Hf2ZrTi3Al6 (C2/m)

Hf2ZrTi3Al6 was derived from HfTiAl2 (P4/mmm) by replacing 33.3% of the Hf by Zr in an ordered pattern.

How was it computed?
r2SCAN: meta-GGA DFT (our DFT code), gave the structure
HSE06: hybrid DFT (our DFT code), relaxed for itself
PBEsol: plane-wave DFT (our DFT code), relaxed for itself

Computing times, on virtual CPUs of a shared AMD EPYC server
Method | k-points | One run
r2SCAN (our DFT code) | 7×7×5 | 1.7 min on 1 CPU
r2SCAN (VASP) | 7×7×5 | not given
PBEsol (our DFT code) | 7×7×5 | 75 s on 1 CPU
LAK (VASP) | 7×7×5 | not given
rMS-RPBEl (VASP) | 7×7×5 | not given
HSE06 (our DFT code) | 7×7×5 | 63 s on 8 CPUs
PBEsol+DMFT (w2dynamics) | 6×6×6 | not given
One run is the wall time to compute the 12-atom cell from scratch, at fixed geometry with those k-points, plus any analysis of its bands, orbitals and charges, which differs between methods. DMFT's k-points and times are for primitive cells, which can have fewer atoms, and one run covers its bands and all the iterations of its loop.

HSE06 tends to make a metal's bands too wide and its moments too large, so a GGA is often nearer to measurement. The density of states is a broadened average over interpolated bands, and can be 20% or more from the value at the Fermi level itself.

What does the calculation predict?
Formation energy (eV/atom): r2SCAN gives −0.432, HSE06 gives −0.426, PBEsol gives −0.398
Volume per atom (Å³): r2SCAN gives 17.47, HSE06 gives 17.55, PBEsol gives 17.14
Bulk modulus (GPa): PBEsol gives 117
Density of states within 0.4 eV of E_F (states/eV per atom): r2SCAN gives 0.75, HSE06 gives 0.58, PBEsol gives 0.81
Shear modulus (GPa): PBEsol gives 66
Debye temperature from elasticity (K): PBEsol gives 423

It has no band gap in r2SCAN, and the states at the Fermi level are mainly Ti d and Hf d. It has none in HSE06 either. Dynamical mean-field theory (PBEsol+DMFT in w2dynamics; U = 3.7 eV and J = 0.57 eV on Ti d) describes the paramagnet at 600 K. Such results depend on U and J. The paramagnet is a Fermi liquid. It has a mass enhancement of 1.2 and no large unscreened d moment.

What is known of its stability?
At 0 K, r2SCAN finds no imaginary vibration at the zone centre.

Where are the atoms?
The crystal is monoclinic (C2/m). Its primitive cell in extended XYZ format, in Å:
12
Lattice="0 0 -5.8026 4.147 2.9033 2.9013 4.1473 -5.8071 0" pbc="T T T"
Al 2.074 1.452 1.451
Al 2.078 -1.461 -1.46
Al 6.216 -1.442 -1.441
Al 2.074 1.452 -1.451
Al 2.078 -1.461 -4.343
Al 6.216 -1.442 1.441
Ti 4.144 -2.891 0
Ti 0 0 -2.901
Ti 4.151 -0.013 -2.901
Zr 0 0 0
Hf 4.133 0.007 0
Hf 4.161 -2.911 -2.901